Relaxed structures: InP

Superlattices of InP and InAs were built with (001) interfaces. Each has n planes of P and then n of As, and n was varied. Each stands free: its atoms and lattice relaxed, so the two kinds of layer share one in-plane lattice. The two pure crystals are given unstrained, in the same structure.

InP (Fm-3m), relaxed in r2SCAN (VASP):
{"group": "Fm-3m", "cell": {"a": 5.497}, "sites": [["In", "4a", 0, 0, 0], ["P", "4b", 0, 0, 0.5]]}

InP (Fm-3m), relaxed in SOGGA (VASP):
{"group": "Fm-3m", "cell": {"a": 5.431}, "sites": [["In", "4a", 0, 0, 0], ["P", "4b", 0, 0, 0.5]]}

InP (Fm-3m), relaxed in LDA (SIESTA):
{"group": "Fm-3m", "cell": {"a": 5.454}, "sites": [["In", "4a", 0, 0, 0], ["P", "4b", 0, 0, 0.5]]}

In2AsP (P4/mmm), 1 + 1 superlattice, relaxed in PBEsol (VASP):
{"group": "P4/mmm", "cell": {"a": 3.934, "c": 5.558}, "sites": [["As", "1c", 0.5, 0.5, 0], ["In", "1a", 0, 0, 0], ["In", "1d", 0.5, 0.5, 0.5], ["P", "1b", 0, 0, 0.5]]}

In2AsP (P4/mmm), 1 + 1 superlattice, relaxed in SOGGA (VASP):
{"group": "P4/mmm", "cell": {"a": 3.912, "c": 5.532}, "sites": [["As", "1c", 0.5, 0.5, 0], ["In", "1a", 0, 0, 0], ["In", "1d", 0.5, 0.5, 0.5], ["P", "1b", 0, 0, 0.5]]}

In2AsP (P4/mmm), 1 + 1 superlattice, relaxed in LDA (SIESTA):
{"group": "P4/mmm", "cell": {"a": 3.929, "c": 5.547}, "sites": [["As", "1c", 0.5, 0.5, 0], ["In", "1a", 0, 0, 0], ["In", "1d", 0.5, 0.5, 0.5], ["P", "1b", 0, 0, 0.5]]}

In2AsP (P4/nmm), 2 + 2 superlattice, relaxed in PBEsol (VASP):
{"group": "P4/nmm", "origin": 2, "cell": {"a": 3.935, "c": 11.11}, "sites": [["As", "2c", 0.25, 0.25, 0.6257], ["In", "2c", 0.25, 0.25, 0.3675], ["In", "2c", 0.25, 0.25, 0.8803], ["P", "2c", 0.25, 0.25, 0.123]]}

In2AsP (P4/mmm), 3 + 3 superlattice, relaxed in r2SCAN (VASP):
{"group": "P4/mmm", "cell": {"a": 3.946, "c": 16.853}, "sites": [["As", "1b", 0, 0, 0.5], ["As", "2h", 0.5, 0.5, 0.3303], ["In", "1a", 0, 0, 0], ["In", "1d", 0.5, 0.5, 0.5], ["In", "2g", 0, 0, 0.3267], ["In", "2h", 0.5, 0.5, 0.1609], ["P", "1c", 0.5, 0.5, 0], ["P", "2g", 0, 0, 0.1633]]}

In2AsP (P4/mmm), 3 + 3 superlattice, relaxed in PBEsol (VASP):
{"group": "P4/mmm", "cell": {"a": 3.928, "c": 16.708}, "sites": [["As", "1b", 0, 0, 0.5], ["As", "2h", 0.5, 0.5, 0.3307], ["In", "1a", 0, 0, 0], ["In", "1d", 0.5, 0.5, 0.5], ["In", "2g", 0, 0, 0.3266], ["In", "2h", 0.5, 0.5, 0.1609], ["P", "1c", 0.5, 0.5, 0], ["P", "2g", 0, 0, 0.1635]]}

InAs (Fm-3m), relaxed in r2SCAN (VASP):
{"group": "Fm-3m", "cell": {"a": 5.686}, "sites": [["As", "4b", 0, 0, 0.5], ["In", "4a", 0, 0, 0]]}

InAs (Fm-3m), relaxed in SOGGA (VASP):
{"group": "Fm-3m", "cell": {"a": 5.624}, "sites": [["As", "4b", 0, 0, 0.5], ["In", "4a", 0, 0, 0]]}

InAs (Fm-3m), relaxed in LDA (SIESTA):
{"group": "Fm-3m", "cell": {"a": 5.646}, "sites": [["As", "4b", 0, 0, 0.5], ["In", "4a", 0, 0, 0]]}
